Relaxed structures: Mg2Si

Films of Mg2Si with (001) faces were cut to different thicknesses. Each has the bulk's composition, and bare surfaces. The in-plane lattice was held at the bulk's, and all atoms relaxed.

The (001) surface of Mg2Si (Pnma), 4.0 Å film, relaxed in r2SCAN (our DFT code):
6
Lattice="7.0061 0 0 0 4.1891 0 0 0 15.6592" pbc="T T F"
Mg 3.693 3.142 6.756
Si 5.251 1.047 7.075
Mg 0.874 1.047 7.263
Mg 6.132 3.142 8.396
Si 1.755 3.142 8.584
Mg 3.313 1.047 8.904

The (001) surface of Mg2Si (Pnma), 4.0 Å film, relaxed in PBEsol (our DFT code):
6
Lattice="6.9802 0 0 0 4.1686 0 0 0 15.6592" pbc="T T F"
Mg 3.641 3.126 6.731
Si 5.233 1.042 7.035
Mg 0.891 1.042 7.241
Mg 6.089 3.126 8.418
Si 1.747 3.126 8.624
Mg 3.339 1.042 8.929

The (001) surface of Mg2Si (Pnma), 4.0 Å film, relaxed in LDA (CP2K):
6
Lattice="7.0168 0 0 0 4.1549 0 0 0 15.6592" pbc="T T F"
Mg 3.709 3.116 6.691
Si 5.256 1.039 7.126
Mg 0.872 1.039 7.158
Si 1.761 3.116 8.534
Mg 6.144 3.116 8.501
Mg 3.308 1.039 8.968

The (001) surface of Mg2Si (Pnma), 8.0 Å film, relaxed in r2SCAN (our DFT code):
12
Lattice="7.0061 0 0 0 4.1891 0 0 0 19.6604" pbc="T T F"
Mg 3.615 3.142 6.762
Si 5.202 1.047 6.943
Mg 0.85 1.047 7.257
Mg 6.007 3.142 8.405
Si 1.692 3.142 8.65
Mg 3.651 1.047 9.191
Mg 0.148 1.047 10.469
Si 5.195 3.142 11.01
Mg 2.504 3.142 11.255
Mg 4.353 1.047 12.403
Si 1.699 1.047 12.718
Mg 0.112 3.142 12.898

The (001) surface of Mg2Si (Pnma), 8.0 Å film, relaxed in PBEsol (our DFT code):
12
Lattice="6.9802 0 0 0 4.1686 0 0 0 19.6604" pbc="T T F"
Mg 3.559 3.126 6.751
Si 5.176 1.042 6.9
Mg 0.866 1.042 7.23
Mg 5.983 3.126 8.383
Si 1.681 3.126 8.687
Mg 3.677 1.042 9.215
Mg 0.187 1.042 10.445
Si 5.171 3.126 10.973
Mg 2.493 3.126 11.277
Mg 4.356 1.042 12.43
Si 1.686 1.042 12.761
Mg 0.069 3.126 12.909

The (001) surface of Mg2Si (Pnma), 12.0 Å film, relaxed in r2SCAN (our DFT code):
18
Lattice="7.0061 0 0 0 4.1891 0 0 0 23.6615" pbc="T T F"
Mg 3.671 3.142 6.758
Si 5.261 1.047 6.902
Mg 0.908 1.047 7.275
Mg 6.067 3.142 8.373
Si 1.746 3.142 8.675
Mg 3.777 1.047 9.2
Mg 0.143 1.047 10.505
Si 5.251 3.142 10.941
Mg 2.529 3.142 11.257
Mg 4.477 1.047 12.404
Si 1.756 1.047 12.72
Mg 6.863 3.142 13.157
Mg 3.229 3.142 14.462
Si 5.26 1.047 14.986
Mg 0.939 1.047 15.289
Mg 6.098 3.142 16.387
Si 1.745 3.142 16.76
Mg 3.335 1.047 16.903

The (001) surface of Mg2Si (Pnma), 12.0 Å film, relaxed in PBEsol (our DFT code):
18
Lattice="6.9802 0 0 0 4.1686 0 0 0 23.6615" pbc="T T F"
Mg 3.606 3.126 6.736
Si 5.227 1.042 6.857
Mg 0.915 1.042 7.23
Mg 6.033 3.126 8.351
Si 1.725 3.126 8.699
Mg 3.768 1.042 9.201
Mg 0.176 1.042 10.483
Si 5.233 3.126 10.911
Mg 2.517 3.126 11.269
Mg 4.463 1.042 12.393
Si 1.748 1.042 12.751
Mg 6.804 3.126 13.179
Mg 3.212 3.126 14.461
Si 5.255 1.042 14.962
Mg 0.948 1.042 15.311
Mg 6.065 3.126 16.431
Si 1.753 3.126 16.805
Mg 3.375 1.042 16.925

The (001) surface of Mg2Si (Pnma), 16.0 Å film, relaxed in r2SCAN (our DFT code):
24
Lattice="7.0061 0 0 0 4.1891 0 0 0 27.6627" pbc="T T F"
Mg 3.632 3.142 6.756
Si 5.227 1.047 6.884
Mg 0.879 1.047 7.277
Mg 6.035 3.142 8.358
Si 1.711 3.142 8.693
Mg 3.766 1.047 9.202
Mg 0.114 1.047 10.509
Si 5.217 3.142 10.911
Mg 2.498 3.142 11.276
Mg 4.45 1.047 12.37
Si 1.733 1.047 12.755
Mg 6.772 3.142 13.171
Mg 3.269 3.142 14.492
Si 5.236 1.047 14.908
Mg 0.947 1.047 15.293
Mg 6.001 3.142 16.386
Si 1.714 3.142 16.751
Mg 3.617 1.047 17.153
Mg 0.263 1.047 18.46
Si 5.214 3.142 18.969
Mg 2.532 3.142 19.305
Mg 4.382 1.047 20.386
Si 1.724 1.047 20.779
Mg 0.129 3.142 20.907

The (001) surface of Mg2Si (Pnma), 16.0 Å film, relaxed in PBEsol (our DFT code):
24
Lattice="6.9802 0 0 0 4.1686 0 0 0 27.6627" pbc="T T F"
Mg 3.57 3.126 6.736
Si 5.193 1.042 6.84
Mg 0.888 1.042 7.234
Mg 6.002 3.126 8.332
Si 1.693 3.126 8.715
Mg 3.755 1.042 9.198
Mg 0.155 1.042 10.476
Si 5.209 3.126 10.879
Mg 2.495 3.126 11.28
Mg 4.448 1.042 12.354
Si 1.733 1.042 12.778
Mg 6.741 3.126 13.172
Mg 3.251 3.126 14.49
Si 5.223 1.042 14.884
Mg 0.958 1.042 15.309
Mg 5.985 3.126 16.382
Si 1.719 3.126 16.783
Mg 3.645 1.042 17.187
Mg 0.265 1.042 18.464
Si 5.183 3.126 18.948
Mg 2.511 3.126 19.331
Mg 4.378 1.042 20.429
Si 1.703 1.042 20.822
Mg 0.08 3.126 20.927
